Sn2Hg2ZnS5 (R3m)

This crystal was built from Cd2Hg2ZnS5 (R3m; itself made from CdS by substitution) by replacing Cd by Sn.

Method
The geometry is from r2SCAN (our DFT code, 500 eV cutoff) under symmetry constraints. Values from the hybrid HSE06 (our DFT code), PBEsol (our DFT code) and the hybrid HISS+SOC (our DFT code) follow a separate relaxation.

Computing times, on virtual CPUs of a shared AMD EPYC server
Method | k-points | One run
r2SCAN (our DFT code) | 7×7×7 | 2.5 min on 1 CPU
PBEsol (our DFT code) | 7×7×7 | 99 s on 1 CPU
HLE17 (VASP) | 7×7×7 | not given
LAK (VASP) | 7×7×7 | not given
HSE06 (our DFT code) | 4×4×4 | 2 min on 2 CPUs
HISS+SOC (our DFT code) | 4×4×4 | 3 min on 16 CPUs
One run is the wall time to compute the 10-atom cell from scratch, at fixed geometry with those k-points, plus any analysis of its bands, orbitals and charges, which differs between methods. Semilocal runs correct the energies, forces and stresses of HSE06 (our DFT code) and HISS+SOC (our DFT code) for a coarse k-mesh, and a single run's time leaves them out.

A machine-learned potential finds that this structure, once disturbed, distorts and gains at least 73 meV per atom. The formation energy's elemental references include the S8 molecule. HISS is a doubly range-separated hybrid on PBE, with exact exchange only at middle range. The HSE06 k-mesh is coarse, which can put its gap about 0.05 eV off.

Properties
Property | r2SCAN | HSE06 | PBEsol | HISS+SOC
Band gap (eV) | 0.27 | 0.86 | 0.20 | 0.76
Formation energy (eV/atom) | −0.316 | −0.303 | −0.268 | n/a
Volume per atom (Å³) | 27.72 | 28.02 | 26.64 | 27.68
Harmonic-mean electron mass (m_e) | n/a | 0.841 | n/a | 0.790
Harmonic-mean hole mass (m_e) | n/a | 0.33 | n/a | 0.33
Highest TO phonon at Γ (cm⁻¹) | 298 | n/a | 300 | n/a

Stability
At 0 K, r2SCAN finds it unstable, with imaginary vibration at the zone centre (down to 26i cm⁻¹).

Structure
Trigonal, R3m (No. 160, hexagonal axes), with a = 4.037 Å, c = 58.912 Å
S 3a (0, 0, 0.0583), 3a (0, 0, 0.4424), 3a (0, 0, 0.8558), 3a (0, 0, 0.2498), 3a (0, 0, 0.6439)
Zn 3a (0, 0, 0.4001)
Sn 3a (0, 0, 0.0003), 3a (0, 0, 0.7989)
Hg 3a (0, 0, 0.2036), 3a (0, 0, 0.5968)

Zn has 4 S at 2.38 to 2.49 Å; Sn has 3 S at 2.70 Å; Hg has 4 S at 2.47 to 2.78 Å.